Relaxed structures: RbScIn2Cl6

In RbScIn2Cl6, one In atom in 6 (site 2 of 2) was replaced by Zn, Pt or Pb. All runs used one cell of 30 atoms, in which the atoms and the lattice relaxed.

RbScIn2Cl6 (R3), relaxed in HISS:
{"group": "R3", "cell": {"a": 7.74, "c": 19.122}, "sites": [["Cl", "9b", 0.0408, 0.4277, 0.2277], ["Cl", "9b", 0.0913, 0.6898, 0.0761], ["In", "3a", 0, 0, 0.2846], ["In", "3a", 0, 0, 0.7876], ["Rb", "3a", 0, 0, 0.0002], ["Sc", "3a", 0, 0, 0.4919]]}

RbScIn2Cl6 (R3), relaxed in HSE06:
{"group": "R3", "cell": {"a": 7.777, "c": 19.237}, "sites": [["Cl", "9b", 0.042, 0.4275, 0.2274], ["Cl", "9b", 0.0908, 0.6889, 0.0764], ["In", "3a", 0, 0, 0.2852], ["In", "3a", 0, 0, 0.7866], ["Rb", "3a", 0, 0, 0.0003], ["Sc", "3a", 0, 0, 0.4921]]}

Zn substituting for In (site 2 of 2) in RbScIn2Cl6 (R3), 1 in 6, spin-polarized, relaxed in PBEsol:
30
Lattice="-3.6349 6.2958 0 7.2697 0 0 0 0 -19.6091" pbc="T T T"
Rb 0 0 -18.974
In 3.635 2.099 -18.893
Cl -1.179 2.478 -17.06
Cl 2.078 4.036 -17.06
Cl -0.899 6.077 -17.06
Sc 0 4.197 -15.789
Zn 0 0 -15.144
Cl 0.423 2.252 -14.187
Cl -1.897 4.803 -14.187
Cl 1.473 5.537 -14.187
Rb 3.635 2.099 -14
In 0 4.197 -11.535
Cl 2.001 0.618 -11.285
Cl 5.734 1.424 -11.285
Cl 3.169 4.254 -11.285
Sc 0 0 -9.985
In 3.635 2.099 -9.236
Cl 0.508 1.905 -8.464
Cl -2.239 4.903 -8.464
Cl 1.731 5.783 -8.464
Rb 0 4.197 -6.428
In 0 0 -6.076
Cl 2.807 0.213 -4.426
Cl 5.681 2.325 -4.426
Cl 2.416 3.758 -4.426
Sc 3.635 2.099 -3.071
In 0 4.197 -2.471
Cl 4.888 0.555 -1.545
Cl 1.672 1.786 -1.545
Cl 4.345 3.955 -1.545

Zn substituting for In (site 2 of 2) in RbScIn2Cl6 (R3), 1 in 6, spin-polarized, relaxed in r2SCAN:
30
Lattice="-3.658 6.3359 0 7.3161 0 0 0 0 -20.1524" pbc="T T T"
In 3.658 2.112 -19.607
Rb 0 0 -19.318
Cl -1.364 2.65 -17.427
Cl 2.045 3.83 -17.427
Cl -0.681 6.192 -17.427
Sc 0 4.224 -16.171
Zn 0 0 -15.562
Rb 3.658 2.112 -14.64
Cl 0.364 2.239 -14.533
Cl -1.901 4.901 -14.533
Cl 1.537 5.531 -14.533
In 0 4.224 -11.878
Cl 1.983 0.726 -11.592
Cl 5.696 1.354 -11.592
Cl 3.296 4.255 -11.592
Sc 0 0 -10.302
In 3.658 2.112 -9.52
Cl 0.365 1.939 -8.741
Cl -2.161 5.05 -8.741
Cl 1.796 5.683 -8.741
Rb 0 4.224 -6.627
In 0 0 -6.421
Cl 3.027 0.138 -4.506
Cl 5.683 2.552 -4.506
Cl 2.264 3.646 -4.506
Sc 3.658 2.112 -3.155
In 0 4.224 -2.436
Cl 5.093 0.7 -1.618
Cl 1.718 1.575 -1.618
Cl 4.163 4.061 -1.618

Zn substituting for In (site 2 of 2) in RbScIn2Cl6 (R3), 1 in 6, spin-polarized, relaxed in HISS:
30
Lattice="-3.7068 6.4204 0 7.4137 0 0 0 0 -19.9603" pbc="T T T"
Rb 0 0 -19.292
In 3.707 2.14 -19.313
Cl -1.285 2.665 -17.35
Cl 2.041 3.975 -17.35
Cl -0.756 6.2 -17.35
Sc 0 4.28 -16.071
Zn 0 0 -15.506
Cl 0.467 2.304 -14.466
Cl -1.945 4.864 -14.466
Cl 1.478 5.673 -14.466
Rb 3.707 2.14 -14.231
In 0 4.28 -11.831
Cl 2.005 0.629 -11.427
Cl 5.867 1.422 -11.427
Cl 3.249 4.37 -11.427
Sc 0 0 -10.115
In 3.707 2.14 -9.379
Cl 0.491 1.908 -8.574
Cl -2.3 5.041 -8.574
Cl 1.809 5.892 -8.574
Rb 0 4.28 -6.589
In 0 0 -6.147
Cl 3.038 0.183 -4.509
Cl 5.736 2.539 -4.509
Cl 2.347 3.698 -4.509
Sc 3.707 2.14 -3.147
In 0 4.28 -2.452
Cl 5.067 0.671 -1.624
Cl 1.754 1.697 -1.624
Cl 4.299 4.053 -1.624

Zn substituting for In (site 2 of 2) in RbScIn2Cl6 (R3), 1 in 6, spin-polarized, relaxed in HSE06:
30
Lattice="-3.7478 6.4913 0 7.4955 0 0 0 0 -19.9777" pbc="T T T"
Rb 0 0 -19.373
In 3.748 2.164 -19.296
Cl -1.203 2.647 -17.448
Cl 2.057 4.126 -17.448
Cl -0.854 6.21 -17.448
Sc 0 4.328 -16.164
Zn 0 0 -15.511
Cl 0.531 2.362 -14.54
Cl -1.967 4.851 -14.54
Cl 1.437 5.77 -14.54
Rb 3.748 2.164 -14.083
In 0 4.328 -11.937
Cl 2.021 0.574 -11.403
Cl 5.988 1.463 -11.403
Cl 3.235 4.454 -11.403
Sc 0 0 -10.073
In 3.748 2.164 -9.352
Cl 0.571 1.894 -8.526
Cl -2.393 5.05 -8.526
Cl 1.822 6.039 -8.526
Rb 0 4.328 -6.592
In 0 0 -6.082
Cl 3.058 0.207 -4.51
Cl 5.787 2.545 -4.51
Cl 2.398 3.74 -4.51
Sc 3.748 2.164 -3.148
In 0 4.328 -2.452
Cl 5.074 0.657 -1.615
Cl 1.78 1.769 -1.615
Cl 4.39 4.066 -1.615

Pt substituting for In (site 2 of 2) in RbScIn2Cl6 (R3), 1 in 6, spin-polarized, relaxed in PBEsol:
30
Lattice="-3.5927 6.2228 0 7.1855 0 0 0 0 -21.2801" pbc="T T T"
Rb 0 0 -19.727
Cl -1.561 2.801 -18.921
Cl 1.948 3.471 -18.921
Cl -0.387 6.174 -18.921
Sc 0 4.149 -17.708
Rb 3.593 2.074 -16.475
Pt 0 0 -16.169
Cl 0.293 2.286 -15.945
Cl -1.759 4.826 -15.945
Cl 1.467 5.333 -15.945
In 0 4.149 -12.724
Cl -0.424 2.025 -10.916
Cl 2.051 4.843 -10.916
Cl -1.627 5.577 -10.916
In 3.593 2.074 -10.042
Sc 0 0 -9.537
Cl 5.335 0.717 -8.08
Cl 1.546 1.244 -8.08
Cl 3.897 4.262 -8.08
Rb 0 4.149 -7.924
In 0 0 -5.456
Cl 3.232 0.015 -5.141
Cl 5.556 2.792 -5.141
Cl 1.99 3.416 -5.141
Sc 3.593 2.074 -3.86
In 0 4.149 -3.058
Cl 5.132 0.807 -2.321
Cl 1.726 1.375 -2.321
Cl 3.92 4.041 -2.321
In 3.593 2.074 -0.352

Pt substituting for In (site 2 of 2) in RbScIn2Cl6 (R3), 1 in 6, spin-polarized, relaxed in r2SCAN:
30
Lattice="-3.6292 6.286 0 7.2585 0 0 0 0 -21.8871" pbc="T T T"
Rb 0 0 -20.283
Cl -1.572 2.842 -19.46
Cl 1.954 3.503 -19.46
Cl -0.382 6.227 -19.46
Sc 0 4.191 -18.229
Rb 3.629 2.095 -16.982
Pt 0 0 -16.709
Cl 0.309 2.309 -16.467
Cl -1.785 4.864 -16.467
Cl 1.475 5.4 -16.467
In 0 4.191 -12.988
Cl -0.268 2.063 -11.134
Cl 1.977 5.023 -11.134
Cl -1.709 5.486 -11.134
In 3.629 2.095 -10.282
Sc 0 0 -9.752
Cl 5.424 0.817 -8.289
Cl 1.625 1.18 -8.289
Cl 3.839 4.289 -8.289
Rb 0 4.191 -8.125
In 0 0 -5.57
Cl 3.387 0.007 -5.286
Cl 5.559 2.93 -5.286
Cl 1.941 3.35 -5.286
Sc 3.629 2.095 -3.991
In 0 4.191 -3.174
Cl 5.255 0.928 -2.44
Cl 1.805 1.272 -2.44
Cl 3.828 4.087 -2.44
In 3.629 2.095 -0.449

Pb substituting for In (site 2 of 2) in RbScIn2Cl6 (R3), 1 in 6, spin-polarized, relaxed in PBEsol:
30
Lattice="-3.8179 6.6128 0 7.6358 0 0 0 0 -18.624" pbc="T T T"
Rb 0 0 -18.412
In 3.818 2.204 -17.799
Cl -0.921 2.54 -16.642
Cl 2.079 4.545 -16.642
Cl -1.158 6.14 -16.642
Sc 0 4.409 -15.439
Pb 0 0 -14.13
Cl 0.958 2.69 -13.786
Cl -1.968 4.438 -13.786
Cl 1.009 6.098 -13.786
Rb 3.818 2.204 -12.49
In 0 4.409 -11.373
Cl 2.072 0.283 -10.494
Cl 6.355 1.653 -10.494
Cl 3.027 4.677 -10.494
Sc 0 0 -9.17
In 3.818 2.204 -8.55
Cl 0.949 1.711 -7.612
Cl -2.811 4.935 -7.612
Cl 1.862 6.579 -7.612
Rb 0 4.409 -6.323
In 0 0 -5.21
Cl 3.082 0.251 -4.332
Cl 5.878 2.544 -4.332
Cl 2.494 3.818 -4.332
Sc 3.818 2.204 -3.01
In 0 4.409 -2.365
Cl 4.955 0.574 -1.481
Cl 1.837 2.035 -1.481
Cl 4.662 4.004 -1.481

Pb substituting for In (site 2 of 2) in RbScIn2Cl6 (R3), 1 in 6, spin-polarized, relaxed in HISS:
30
Lattice="-3.8815 6.723 0 7.7631 0 0 0 0 -18.8448" pbc="T T T"
Rb 0 0 -18.573
In 3.882 2.241 -18.001
Cl -0.915 2.631 -16.855
Cl 2.061 4.615 -16.855
Cl -1.146 6.2 -16.855
Sc 0 4.482 -15.6
Pb 0 0 -14.236
Cl 0.964 2.752 -13.952
Cl -1.981 4.512 -13.952
Cl 1.016 6.183 -13.952
Rb 3.882 2.241 -12.679
In 0 4.482 -11.456
Cl 2.082 0.364 -10.641
Cl 6.407 1.621 -10.641
Cl 3.156 4.738 -10.641
Sc 0 0 -9.331
In 3.882 2.241 -8.52
Cl 0.831 1.788 -7.779
Cl -2.748 5.109 -7.779
Cl 1.917 6.549 -7.779
Rb 0 4.482 -6.335
In 0 0 -5.307
Cl 3.186 0.271 -4.381
Cl 5.936 2.623 -4.381
Cl 2.523 3.829 -4.381
Sc 3.882 2.241 -3.043
In 0 4.482 -2.267
Cl 5.091 0.648 -1.514
Cl 1.897 1.991 -1.514
Cl 4.657 4.085 -1.514

Pb substituting for In (site 2 of 2) in RbScIn2Cl6 (R3), 1 in 6, spin-polarized, relaxed in HSE06:
30
Lattice="-3.8868 6.7322 0 7.7737 0 0 0 0 -19.2174" pbc="T T T"
Rb 0 0 -18.947
In 3.887 2.244 -18.392
Cl -0.922 2.634 -17.182
Cl 2.067 4.617 -17.182
Cl -1.145 6.213 -17.182
Sc 0 4.488 -15.928
Pb 0 0 -14.596
Cl 0.977 2.75 -14.27
Cl -1.993 4.511 -14.27
Cl 1.017 6.203 -14.27
Rb 3.887 2.244 -12.911
In 0 4.488 -11.744
Cl 2.085 0.354 -10.813
Cl 6.425 1.629 -10.813
Cl 3.151 4.75 -10.813
Sc 0 0 -9.49
In 3.887 2.244 -8.726
Cl 0.834 1.797 -7.933
Cl -2.748 5.111 -7.933
Cl 1.914 6.556 -7.933
Rb 0 4.488 -6.427
In 0 0 -5.45
Cl 3.178 0.271 -4.417
Cl 5.95 2.617 -4.417
Cl 2.533 3.844 -4.417
Sc 3.887 2.244 -3.081
In 0 4.488 -2.301
Cl 5.099 0.646 -1.541
Cl 1.897 1.993 -1.541
Cl 4.665 4.093 -1.541
